Relaxed structures: RhCo2Ni

A uniaxial stress strained RhCo2Ni along [010]. Positive strain is tensile. Indices refer to the conventional cell of the ordered crystal (Pmm2). On the hexagonal axes of the simpler crystal in which Ni and Rh aren't told apart, [010] is of the type <0001>. The atoms and the rest of the lattice relaxed, so that the only stress is the imposed one.

RhCo2Ni (Pmm2), spin-polarized, relaxed in PBE (VASP):
{"group": "Pmm2", "cell": {"a": 2.596, "b": 4.135, "c": 4.424}, "sites": [["Co", "1a", 0, 0, 0.3418], ["Co", "1c", 0.5, 0, 0.8234], ["Ni", "1b", 0, 0.5, 0.6679], ["Rh", "1d", 0.5, 0.5, 0.1669]]}

RhCo2Ni (Pmm2), -2.4% uniaxial strain along [010], spin-polarized, relaxed in PBE (VASP):
{"group": "Pmm2", "cell": {"a": 2.615, "b": 4.035, "c": 4.453}, "sites": [["Co", "1a", 0, 0, 0.3442], ["Co", "1c", 0.5, 0, 0.8207], ["Ni", "1b", 0, 0.5, 0.6685], ["Rh", "1d", 0.5, 0.5, 0.1665]]}

RhCo2Ni (Pmm2), -1.2% uniaxial strain along [010], spin-polarized, relaxed in PBE (VASP):
{"group": "Pmm2", "cell": {"a": 2.605, "b": 4.085, "c": 4.438}, "sites": [["Co", "1a", 0, 0, 0.343], ["Co", "1c", 0.5, 0, 0.8221], ["Ni", "1b", 0, 0.5, 0.6682], ["Rh", "1d", 0.5, 0.5, 0.1667]]}

RhCo2Ni (Pmm2), +1.2% uniaxial strain along [010], spin-polarized, relaxed in PBE (VASP):
{"group": "Pmm2", "cell": {"a": 2.588, "b": 4.184, "c": 4.412}, "sites": [["Co", "1a", 0, 0, 0.3408], ["Co", "1c", 0.5, 0, 0.8246], ["Ni", "1b", 0, 0.5, 0.6677], ["Rh", "1d", 0.5, 0.5, 0.167]]}

RhCo2Ni (Pmm2), +2.4% uniaxial strain along [010], spin-polarized, relaxed in PBE (VASP):
{"group": "Pmm2", "cell": {"a": 2.58, "b": 4.234, "c": 4.4}, "sites": [["Co", "1a", 0, 0, 0.3398], ["Co", "1c", 0.5, 0, 0.8256], ["Ni", "1b", 0, 0.5, 0.6675], ["Rh", "1d", 0.5, 0.5, 0.1671]]}

RhCo2Ni (Pmm2), +2.4% uniaxial strain along [010], other dimensions held, spin-polarized, relaxed in PBE (VASP):
{"group": "Pmm2", "cell": {"a": 2.596, "b": 4.234, "c": 4.424}, "sites": [["Co", "1a", 0, 0, 0.3401], ["Co", "1c", 0.5, 0, 0.8253], ["Ni", "1b", 0, 0.5, 0.6676], ["Rh", "1d", 0.5, 0.5, 0.167]]}
